Relaxed structures: Fe2CoPd

In Fe2CoPd, every Fe atom was replaced by Mn or Ni. Each began in the structure of Fe2CoPd, and the atoms and the lattice relaxed within its symmetry.

Fe2CoPd (P-6m2), spin-polarized, relaxed in PBE (VASP):
{"group": "P-6m2", "cell": {"a": 2.646, "c": 8.374}, "sites": [["Co", "1e", "2/3", "1/3", 0], ["Fe", "2h", "1/3", "2/3", 0.2352], ["Pd", "1f", "2/3", "1/3", 0.5]]}
